HfCoGeSi (P21/m)

HfCoGeSi was modelled from HfNiGeSi (P21/m; itself made from NiSi by substitution) by replacing Ni by Co.

VASP relaxed the cell in PBEsol, with PBE PAW potentials (Si, Co, Ge_d, Hf_pv), a 500 eV cutoff, Gaussian smearing of 0.1 eV.

Computing times, on virtual CPUs of a shared server
Method | k-points | One run
PBEsol (VASP) | 7×10×6 | 4.3 min on 2 CPUs
One run is the wall time to compute the 8-atom cell from scratch, at fixed geometry with those k-points, plus any analysis of its bands, orbitals and charges, which differs between methods.

The density of states is a broadened average over interpolated bands, and can be 20% or more from the value at the Fermi level itself. The properties listed below are for a state with no moment on Co.

Method | Formation energy (eV/atom) | Volume per atom (Å³) | Density of states at E_F (states/eV per atom)
PBEsol | −0.436 | 16.01 | 0.48

It has no band gap in PBEsol, and the states at the Fermi level are mainly Co d and Hf d. The machine-learned potential MACE-MPA-0 has no result, as it relaxes the crystal to another structure.

The crystal is monoclinic, P21/m (No. 11), with a = 5.409 Å, b = 3.706 Å, c = 6.389 Å, β = 90.1°. Its sites are Si 2e (0.351, 1/4, 0.083); Co 2e (0.497, 3/4, 0.251); Ge 2e (0.701, 1/4, 0.415); Hf 2e (0.008, 3/4, 0.230).